Relaxed structures: BeO

The amount of P in BeO was varied, by putting it in place of one O atom in cells of 72, 48 and 32 atoms. In each cell the atoms and the lattice relaxed.

P substituting for O in BeO (P63mc), 2.78% P, spin-polarized, relaxed in r2SCAN (our DFT code):
{"group": "P3m1", "cell": {"a": 8.147, "c": 8.85}, "sites": [["Be", "1a", 0, 0, 0.0049], ["Be", "1a", 0, 0, 0.5393], ["Be", "1b", "1/3", "2/3", 0.5002], ["Be", "1b", "1/3", "2/3", 0.998], ["Be", "1c", "2/3", "1/3", 0.4981], ["Be", "1c", "2/3", "1/3", 0.9994], ["Be", "3d", 0.111, 0.5555, 0.7486], ["Be", "3d", 0.1118, 0.5559, 0.2489], ["Be", "3d", 0.1134, 0.2269, 0.7576], ["Be", "3d", 0.1297, 0.2594, 0.234], ["Be", "3d", 0.4444, 0.2222, 0.2493], ["Be", "3d", 0.4455, 0.2227, 0.7485], ["Be", "6e", 0.0016, 0.3335, 0.5017], ["Be", "6e", 0.3373, 0.0014, 0.9963], ["O", "1a", 0, 0, 0.8142], ["O", "1b", "1/3", "2/3", 0.31], ["O", "1b", "1/3", "2/3", 0.8104], ["O", "1c", "2/3", "1/3", 0.3101], ["O", "1c", "2/3", "1/3", 0.8101], ["O", "3d", 0.1116, 0.5558, 0.5612], ["O", "3d", 0.1116, 0.5558, 0.0602], ["O", "3d", 0.1154, 0.2307, 0.5749], ["O", "3d", 0.1161, 0.2321, 0.0516], ["O", "3d", 0.444, 0.222, 0.5597], ["O", "3d", 0.4446, 0.2223, 0.0607], ["O", "6e", 0.0019, 0.3411, 0.3103], ["O", "6e", 0.3371, 0.002, 0.8114], ["P", "1a", 0, 0, 0.3184]]}

P substituting for O in BeO (P63mc), 2.78% P, spin-polarized, relaxed in PBEsol (our DFT code):
{"group": "P3m1", "cell": {"a": 8.15, "c": 8.853}, "sites": [["Be", "1a", 0, 0, 0.006], ["Be", "1a", 0, 0, 0.5401], ["Be", "1b", "1/3", "2/3", 0.5002], ["Be", "1b", "1/3", "2/3", 0.9979], ["Be", "1c", "2/3", "1/3", 0.4981], ["Be", "1c", "2/3", "1/3", 0.9993], ["Be", "3d", 0.111, 0.5555, 0.7484], ["Be", "3d", 0.112, 0.556, 0.2487], ["Be", "3d", 0.1134, 0.2268, 0.758], ["Be", "3d", 0.1298, 0.2597, 0.2338], ["Be", "3d", 0.4442, 0.2221, 0.2493], ["Be", "3d", 0.4455, 0.2228, 0.7483], ["Be", "6e", 0.0015, 0.3332, 0.5015], ["Be", "6e", 0.3375, 0.0016, 0.9963], ["O", "1a", 0, 0, 0.8144], ["O", "1b", "1/3", "2/3", 0.31], ["O", "1b", "1/3", "2/3", 0.8103], ["O", "1c", "2/3", "1/3", 0.31], ["O", "1c", "2/3", "1/3", 0.8101], ["O", "3d", 0.1115, 0.5558, 0.561], ["O", "3d", 0.1117, 0.5558, 0.0603], ["O", "3d", 0.1154, 0.2308, 0.5749], ["O", "3d", 0.116, 0.2321, 0.0514], ["O", "3d", 0.4441, 0.222, 0.5596], ["O", "3d", 0.4446, 0.2223, 0.0607], ["O", "6e", 0.0016, 0.3409, 0.3104], ["O", "6e", 0.3372, 0.0021, 0.8114], ["P", "1a", 0, 0, 0.3186]]}

P substituting for O in BeO (P63mc), 2.78% P, spin-polarized, relaxed in r2SCAN-L (VASP):
{"group": "P3m1", "cell": {"a": 8.162, "c": 8.875}, "sites": [["Be", "1a", 0, 0, 0.0043], ["Be", "1a", 0, 0, 0.5381], ["Be", "1b", "1/3", "2/3", 0.5002], ["Be", "1b", "1/3", "2/3", 0.998], ["Be", "1c", "2/3", "1/3", 0.4981], ["Be", "1c", "2/3", "1/3", 0.9994], ["Be", "3d", 0.111, 0.5555, 0.7486], ["Be", "3d", 0.1117, 0.5559, 0.249], ["Be", "3d", 0.1134, 0.2268, 0.7572], ["Be", "3d", 0.1293, 0.2586, 0.2342], ["Be", "3d", 0.4445, 0.2222, 0.2492], ["Be", "3d", 0.4454, 0.2227, 0.7485], ["Be", "6e", 0.0015, 0.3335, 0.5017], ["Be", "6e", 0.3372, 0.0014, 0.9963], ["O", "1a", 0, 0, 0.8143], ["O", "1b", "1/3", "2/3", 0.3101], ["O", "1b", "1/3", "2/3", 0.8104], ["O", "1c", "2/3", "1/3", 0.3102], ["O", "1c", "2/3", "1/3", 0.8101], ["O", "3d", 0.1115, 0.5558, 0.5613], ["O", "3d", 0.1116, 0.5558, 0.0602], ["O", "3d", 0.1153, 0.2307, 0.5747], ["O", "3d", 0.1159, 0.2318, 0.0519], ["O", "3d", 0.444, 0.222, 0.5598], ["O", "3d", 0.4446, 0.2223, 0.0607], ["O", "6e", 0.0017, 0.3411, 0.3104], ["O", "6e", 0.337, 0.0019, 0.8115], ["P", "1a", 0, 0, 0.3183]]}

P substituting for O in BeO (P63mc), 4.17% P, spin-polarized, relaxed in r2SCAN (our DFT code):
{"group": "R3", "cell": {"a": 9.448, "c": 13.361}, "sites": [["Be", "3a", 0, 0, 0.1641], ["Be", "3a", 0, 0, 0.499], ["Be", "3a", 0, 0, 0.8097], ["Be", "9b", 0.0026, 0.6678, 0.6679], ["Be", "9b", 0.0036, 0.5003, 0.5027], ["Be", "9b", 0.0045, 0.1647, 0.3333], ["Be", "9b", 0.137, 0.47, 0.6778], ["Be", "9b", 0.1659, 0.8302, 0.1688], ["Be", "9b", 0.1665, 0.3339, 0.4986], ["Be", "9b", 0.1682, 0.0046, 0.6626], ["O", "3a", 0, 0, 0.2917], ["O", "3a", 0, 0, 0.6243], ["O", "9b", 0.0004, 0.504, 0.9591], ["O", "9b", 0.0004, 0.665, 0.4602], ["O", "9b", 0.0005, 0.1653, 0.459], ["O", "9b", 0.0006, 0.1743, 0.1322], ["O", "9b", 0.0077, 0.5017, 0.2913], ["O", "9b", 0.1622, 0.4942, 0.451], ["O", "9b", 0.1689, 0.3417, 0.9618], ["P", "3a", 0, 0, 0.9564]]}

P substituting for O in BeO (P63mc), 4.17% P, spin-polarized, relaxed in PBEsol (our DFT code):
{"group": "R3", "cell": {"a": 9.449, "c": 13.364}, "sites": [["Be", "3a", 0, 0, 0.3323], ["Be", "3a", 0, 0, 0.6427], ["Be", "3a", 0, 0, 0.9968], ["Be", "9b", 0.003, 0.6678, 0.5013], ["Be", "9b", 0.004, 0.5007, 0.3362], ["Be", "9b", 0.0047, 0.1648, 0.1666], ["Be", "9b", 0.1368, 0.4696, 0.5113], ["Be", "9b", 0.1659, 0.8301, 0.0021], ["Be", "9b", 0.1667, 0.3342, 0.332], ["Be", "9b", 0.1684, 0.0047, 0.4958], ["O", "3a", 0, 0, 0.1249], ["O", "3a", 0, 0, 0.4576], ["O", "9b", 0.0004, 0.5041, 0.7925], ["O", "9b", 0.0005, 0.665, 0.2935], ["O", "9b", 0.0005, 0.1742, 0.9657], ["O", "9b", 0.0005, 0.1654, 0.2924], ["O", "9b", 0.0076, 0.5018, 0.1245], ["O", "9b", 0.1621, 0.4942, 0.2844], ["O", "9b", 0.169, 0.3415, 0.7951], ["P", "3a", 0, 0, 0.7897]]}

P substituting for O in BeO (P63mc), 4.17% P, spin-polarized, relaxed in r2SCAN-L (VASP):
{"group": "R3", "cell": {"a": 9.465, "c": 13.398}, "sites": [["Be", "3a", 0, 0, 0.1643], ["Be", "3a", 0, 0, 0.4991], ["Be", "3a", 0, 0, 0.8104], ["Be", "9b", 0.0025, 0.6678, 0.6679], ["Be", "9b", 0.0034, 0.5003, 0.5026], ["Be", "9b", 0.0044, 0.1647, 0.3333], ["Be", "9b", 0.1376, 0.4707, 0.6776], ["Be", "9b", 0.1658, 0.8302, 0.1688], ["Be", "9b", 0.1665, 0.3339, 0.4987], ["Be", "9b", 0.1682, 0.0045, 0.6628], ["O", "3a", 0, 0, 0.2918], ["O", "3a", 0, 0, 0.6242], ["O", "9b", 0.0004, 0.5039, 0.9591], ["O", "9b", 0.0005, 0.665, 0.4601], ["O", "9b", 0.0005, 0.1653, 0.459], ["O", "9b", 0.0007, 0.1741, 0.1321], ["O", "9b", 0.0077, 0.5018, 0.2913], ["O", "9b", 0.1622, 0.4942, 0.4511], ["O", "9b", 0.169, 0.3416, 0.9617], ["P", "3a", 0, 0, 0.9563]]}

P substituting for O in BeO (P63mc), 6.25% P, spin-polarized, relaxed in r2SCAN (our DFT code):
32
Lattice="4.1534 2.398 4.4971 -4.1441 -2.3926 4.4856 2.7195 -4.721 -4.4914" pbc="T T T"
Be 1.312 -3.943 -2.305
O 1.338 -3.898 -0.66
O 2.764 -1.555 -0.534
Be -0.002 -3.188 0.01
Be 2.697 -3.131 0.03
Be 1.388 -0.762 0.027
O -1.49 -5.558 1.7
O 0.004 -3.176 1.696
O 2.755 -3.027 1.707
O -1.404 -0.811 1.669
O 1.315 -0.834 1.705
O 4.125 -0.731 1.702
Be -0.029 -1.608 2.186
Be -1.335 -3.985 2.263
Be 2.755 -1.487 2.269
Be 1.439 -3.656 2.408
Be 1.15 0.664 2.381
O -2.82 -1.628 3.819
O 0.022 -1.608 3.832
O 1.361 -3.871 4.02
O 2.765 -1.545 3.957
O 1.304 0.753 4.047
O 4.2 0.791 4.026
Be -1.394 -0.805 4.167
Be -0.033 -3.124 4.502
Be 2.763 -3.133 4.518
Be 1.366 -0.814 4.521
Be 2.753 1.59 4.455
P -1.411 -0.815 6.144
O 1.485 -0.817 6.199
Be 1.36 0.785 6.683
Be 0.282 -1.642 6.899

P substituting for O in BeO (P63mc), 6.25% P, spin-polarized, relaxed in PBEsol (our DFT code):
32
Lattice="4.1531 2.3978 4.4965 -4.1456 -2.3934 4.4872 2.7183 -4.7169 -4.4919" pbc="T T T"
Be 1.311 -3.941 -2.308
O 1.337 -3.895 -0.661
O 2.763 -1.553 -0.534
Be -0.003 -3.189 0.012
Be 2.692 -3.13 0.031
Be 1.39 -0.758 0.028
O -1.491 -5.555 1.701
O 0.004 -3.18 1.696
O 2.754 -3.022 1.706
O -1.406 -0.812 1.667
O 1.315 -0.833 1.705
O 4.119 -0.726 1.7
Be -0.032 -1.607 2.184
Be -1.334 -3.988 2.267
Be 2.751 -1.48 2.272
Be 1.438 -3.651 2.411
Be 1.149 0.663 2.386
O -2.82 -1.628 3.82
O 0.021 -1.607 3.831
O 1.359 -3.869 4.025
O 2.762 -1.543 3.958
O 1.304 0.753 4.048
O 4.2 0.792 4.029
Be -1.396 -0.806 4.163
Be 2.752 1.589 4.444
Be -0.038 -3.121 4.504
Be 2.765 -3.13 4.52
Be 1.361 -0.816 4.523
P -1.411 -0.815 6.146
O 1.486 -0.816 6.198
Be 1.356 0.783 6.679
Be 0.283 -1.642 6.903

P substituting for O in BeO (P63mc), 6.25% P, spin-polarized, relaxed in r2SCAN-L (VASP):
32
Lattice="4.1598 2.4016 4.5094 -4.1499 -2.3959 4.4972 2.7243 -4.7301 -4.5033" pbc="T T T"
Be 1.316 -3.95 -2.31
O 1.341 -3.905 -0.66
O 2.768 -1.558 -0.536
Be -0.002 -3.193 0.01
Be 2.704 -3.137 0.029
Be 1.39 -0.764 0.027
O -1.491 -5.567 1.703
O 0.002 -3.18 1.699
O 2.759 -3.036 1.712
O -1.406 -0.812 1.672
O 1.318 -0.836 1.709
O 4.131 -0.737 1.705
Be -0.028 -1.61 2.194
Be -1.338 -3.99 2.269
Be 2.76 -1.492 2.275
Be 1.44 -3.668 2.411
Be 1.157 0.668 2.384
O -2.823 -1.63 3.831
O 0.023 -1.61 3.843
O 1.364 -3.88 4.029
O 2.769 -1.548 3.968
O 4.205 0.793 4.035
O 1.308 0.755 4.056
Be -1.394 -0.805 4.187
Be -0.032 -3.13 4.513
Be 2.768 -3.139 4.53
Be 1.369 -0.814 4.533
Be 2.758 1.592 4.471
P -1.413 -0.816 6.16
O 1.485 -0.817 6.215
Be 1.363 0.787 6.704
Be 0.278 -1.643 6.915
